Orthorhombic CdHg3STe3 from first principles

The starting structure is that of HgTe (F-43m), with 1/4 of the Hg replaced by Cd and 1/4 of the Te replaced by S in one ordered arrangement.

How was it computed?
Our DFT code relaxed the cell in r2SCAN, with our DFT code's soft PAW datasets, plane waves to 500 eV, Gaussian smearing of 0.02 eV. A copy was also relaxed with the hybrid HISS (our DFT code) and PBEsol (our DFT code).

Computing times, on virtual CPUs of a shared AMD EPYC server
Method | k-points | One run
r2SCAN (our DFT code) | 6×4×4 | 1.7 min on 1 CPU
r2SCAN (VASP) | 6×4×4 | not given
PBEsol (our DFT code) | 6×4×4 | 65 s on 1 CPU
r2SCAN+D4 (our DFT code) | 6×4×4 | 77 s on 1 CPU
HISS (our DFT code) | 4×2×2 | 97 s on 1 CPU
One run is the wall time to compute the 8-atom cell from scratch, at fixed geometry with those k-points, plus any analysis of its bands, orbitals and charges, which differs between methods. Semilocal runs correct the energies, forces and stresses of HISS (our DFT code) for a coarse k-mesh, and a single run's time leaves them out.

Spin-orbit coupling is left out of the properties listed below, though the crystal holds Hg and Te. The formation energy's elemental references include the S8 molecule. HISS is a doubly range-separated hybrid on PBE, with exact exchange only at middle range.

What does the calculation predict?
Property | r2SCAN | HISS | PBEsol
Band gap (eV) | 0.00 | 0.49 | 0.00
Formation energy (eV/atom) | −0.291 | n/a | −0.211
Volume per atom (Å³) | 32.88 | 32.09 | 31.95
Bulk modulus (GPa) | n/a | n/a | 45
Harmonic-mean electron mass (m_e) | n/a | 0.050 | n/a
Harmonic-mean hole mass (m_e) | n/a | 0.12 | n/a

It has no band gap in r2SCAN. GAM in the program VASP disagrees on the volume per atom, giving 36.21 Å³.

What is known of its stability?
At 0 K, r2SCAN finds no imaginary vibration at the zone centre, though the machine-learned potential PET-OMAD-S finds a vibration that is very soft or unstable.

Where are the atoms?
{"space_group": "Amm2 (No. 38)", "abc_angstrom": [4.525, 9.069, 12.819], "angles": [90, 90, 90], "sites": [["S", "2b", 0.5, 0, 0.3765], ["Cd", "2a", 0, 0, 0.4821], ["Te", "4d", 0, 0.255, 0.1248], ["Te", "2b", 0.5, 0, 0.8745], ["Hg", "2a", 0, 0, 0.0034], ["Hg", "4e", 0.5, 0.2346, 0.257]]}

Cd has 2 S at 2.64 and 2 Te at 2.88 Å.